Relaxed structures: Sr2TiSnO6

A uniaxial stress strained Sr2TiSnO6 along [110]. Positive strain is tensile. The atoms and the rest of the lattice relaxed, so that the only stress is the imposed one.

Sr2TiSnO6 (Fm-3m), +1% uniaxial strain along [110], relaxed in PBEsol (GPAW):
{"group": "Immm", "cell": {"a": 5.608, "b": 5.681, "c": 7.939}, "sites": [["O", "4i", 0, 0, 0.2443], ["O", "8n", 0.2449, 0.244, 0], ["Sn", "2c", 0, 0, 0.5], ["Sr", "4j", 0, 0.5, 0.2508], ["Ti", "2a", 0, 0, 0]]}

Sr2TiSnO6 (Fm-3m), +2% uniaxial strain along [110], relaxed in PBEsol (GPAW):
{"group": "Immm", "cell": {"a": 5.591, "b": 5.738, "c": 7.924}, "sites": [["O", "4i", 0, 0, 0.2442], ["O", "8n", 0.2454, 0.2436, 0], ["Sn", "2c", 0, 0, 0.5], ["Sr", "4j", 0, 0.5, 0.2515], ["Ti", "2a", 0, 0, 0]]}

Sr2TiSnO6 (Fm-3m), +3% uniaxial strain along [110], relaxed in PBEsol (GPAW):
{"group": "Immm", "cell": {"a": 5.575, "b": 5.794, "c": 7.909}, "sites": [["O", "4i", 0, 0, 0.2442], ["O", "8n", 0.2459, 0.2432, 0], ["Sn", "2c", 0, 0, 0.5], ["Sr", "4j", 0, 0.5, 0.2523], ["Ti", "2a", 0, 0, 0]]}

Sr2TiSnO6 (Fm-3m), +3% uniaxial strain along [110], other dimensions held, relaxed in PBEsol (GPAW):
{"group": "Immm", "cell": {"a": 5.625, "b": 5.794, "c": 7.955}, "sites": [["O", "4i", 0, 0, 0.2441], ["O", "8n", 0.2456, 0.2434, 0], ["Sn", "2c", 0, 0, 0.5], ["Sr", "4j", 0, 0.5, 0.252], ["Ti", "2a", 0, 0, 0]]}
